Relaxed structures: IrCoSi2

One point defect at a time was put into IrCoSi2: Si vacancy (next to 3 Co, 4 Ir and 6 Si); Si-on-Co antisite. The perfect cell has 32 atoms. Its lattice was held, and the atoms relaxed.

A neutral Si vacancy (next to 3 Co, 4 Ir and 6 Si) in IrCoSi2 (P21), 32-atom cell, spin-polarized, relaxed in PBE (VASP):
31
Lattice="4.6215 4.6326 4.5955 -4.6215 4.6326 -4.5955 -4.629 -4.6326 4.6031" pbc="T T T"
Co -2.944 4.016 -2.744
Ir -8.538 0.665 -0.641
Ir -3.957 0.718 -0.491
Ir -3.962 5.231 -0.509
Si -2.994 3.029 -0.431
Si -1.672 0.633 0.433
Si -1.662 5.467 0.433
Si -6.259 0.729 0.452
Ir -0.68 2.874 0.505
Ir -0.597 7.637 0.536
Ir -5.352 2.979 0.617
Co -2.825 3.949 1.818
Co 1.609 3.979 1.754
Co -2.98 -0.681 1.919
Si -3.774 1.604 1.872
Si 0.811 6.226 1.897
Si 0.837 1.663 1.978
Si -5.433 -0.743 2.722
Si -0.848 -0.711 2.729
Si -0.683 3.848 2.747
Co -1.633 6.3 2.735
Co -6.3 1.614 2.8
Co -1.657 1.607 2.783
Si -3.014 -1.593 4.115
Ir -3.984 0.67 4.073
Si -2.98 3.077 4.09
Si -1.629 0.743 5.083
Ir -0.75 2.984 5.115
Si 0.879 1.666 6.366
Si -1.026 -0.736 7.432
Co -1.691 1.628 7.356

A neutral Si-on-Co antisite in IrCoSi2 (P21), 32-atom cell, relaxed in PBE (VASP):
32
Lattice="4.6215 4.6326 4.5955 -4.6215 4.6326 -4.5955 -4.629 -4.6326 4.6031" pbc="T T T"
Co -2.912 4.106 -2.706
Ir -3.883 0.728 -0.584
Si -2.999 3.071 -0.509
Ir -3.911 5.288 -0.383
Si -6.241 0.655 0.256
Ir -0.765 3.061 0.445
Ir -0.765 7.637 0.409
Si -1.638 0.721 0.468
Ir -5.324 2.904 0.607
Si -1.643 5.373 0.64
Si 0.855 6.389 1.847
Co -3.043 -0.722 1.915
Si -3.645 1.611 1.858
Si 0.576 1.555 1.905
Co -3.032 3.891 1.91
Co 1.649 3.608 1.967
Si -6.347 1.594 2.589
Si -5.333 -0.782 2.72
Si -0.786 -0.709 2.702
Co -1.564 1.52 2.734
Si -0.788 3.907 2.697
Co -1.592 6.317 2.746
Ir -3.914 -3.917 4.135
Ir -3.888 0.732 4.139
Si -3.016 3.048 4.065
Si -2.996 -1.581 4.156
Si 1.553 3.04 4.19
Ir -0.764 3.021 5.056
Si -1.66 0.696 5.155
Si 0.788 1.648 6.517
Si -0.805 -0.544 7.303
Co -1.611 1.627 7.296
